CdCaH2F2 (Cmmm)

This crystal was built from MgZnH2F2 (Cmmm; itself made from MgF2 by substitution) by replacing Mg by Cd, then replacing Zn by Ca.

We optimised the atoms and lattice with plane-wave PBE+D3(BJ) in VASP, keeping the symmetry.

Computing times, on virtual CPUs of a shared server
Method | k-points | One run
PBE+D3(BJ) (VASP) | 8×8×12 | 4.7 min on 1 CPU
One run is the wall time to compute the 6-atom cell from scratch, at fixed geometry with those k-points, plus any analysis of its bands, orbitals and charges, which differs between methods.

The cell's proportions changed by 38% as it relaxed. A machine-learned potential finds that this structure, once disturbed, distorts and gains at least 71 meV per atom.

Property | PBE+D3(BJ)
Band gap (eV) | 3.09
Formation energy (eV/atom) | −1.606
Volume per atom (Å³) | 14.01
Harmonic-mean electron mass (m_e) | 0.450

In PBE+D3(BJ) the gap is indirect; the conduction edge is mainly Cd s and Ca d.

Orthorhombic, Cmmm (No. 65), with a = 5.680 Å, b = 7.134 Å, c = 4.148 Å
H 4h (0.190, 0, 1/2)
F 4i (0, 0.306, 0)
Cd 2c (0, 1/2, 1/2)
Ca 2a (0, 0, 0)

Ca has 2 F at 2.18 and 4 H at 2.34 Å.